Crystal record: Y2Sc2BiSe3 (Cmmm)

Y2Sc2BiSe3 was built from Sc4BiTe3 (Cmmm) by replacing 50% of the Sc by Y in an ordered pattern, then replacing Te by Se.

Our DFT code relaxed the cell in r2SCAN, with our DFT code's soft PAW datasets, plane waves to 500 eV, Gaussian smearing of 0.1 eV. A copy was also relaxed with the hybrid HSE06 (our DFT code), PBEsol (our DFT code) and the machine-learned potential PET-MAD-S 1.6.

Computing times, on virtual CPUs of a shared AMD EPYC server
Method | k-points | One run
r2SCAN (our DFT code) | 6×6×9 | 63 s on 1 CPU
r2SCAN (VASP) | 6×6×9 | not given
PBEsol (our DFT code) | 6×6×9 | 50 s on 1 CPU
SCAN (VASP) | 6×6×9 | not given
HSE06 (our DFT code) | 5×5×7 | 42 s on 6 CPUs
PET-MAD-S 1.6 | n/a | under 1 s on 1 CPU
One run is the wall time to compute the 8-atom cell from scratch, at fixed geometry with those k-points, plus any analysis of its bands, orbitals and charges, which differs between methods.

HSE06 tends to make a metal's bands too wide and its moments too large, so a GGA is often nearer to measurement. The density of states is a broadened average over interpolated bands, and can be 20% or more from the value at the Fermi level itself.

data_Y2Sc2BiSe3
_symmetry_space_group_name_H-M 'Cmmm'
_symmetry_Int_Tables_number 65
_cell_length_a 8.129
_cell_length_b 11.671
_cell_length_c 4.05
_cell_angle_alpha 90
_cell_angle_beta 90
_cell_angle_gamma 90
loop_
_atom_site_label
_atom_site_fract_x
_atom_site_fract_y
_atom_site_fract_z
Sc1 0.2725 0 0.5
Y1 0 0.2595 0
Se1 0 0.5 0
Se2 0.25 0.25 0.5
Bi1 0 0 0

Property | r2SCAN | HSE06 | PBEsol | PET-MAD-S 1.6
Formation energy (eV/atom) | −1.656 | −1.611 | −1.505 | −1.649
Volume per atom (Å³) | 24.01 | 23.75 | 23.15 | 23.91
Bulk modulus (GPa) | n/a | 78 | 79 | 72
Density of states at E_F (states/eV per atom) | 0.48 | 0.41 | 0.48 | n/a
Shear modulus (GPa) | n/a | 41 | 39 | 39
Debye temperature from elasticity (K) | n/a | 296 | 289 | 287
Highest phonon at Γ (cm⁻¹) | n/a | 232 | 237 | 219

It has no band gap in r2SCAN, and the states at the Fermi level are mainly Sc d and Y d. It has none in HSE06 either.

At 0 K, PBEsol finds no imaginary vibration at the zone centre.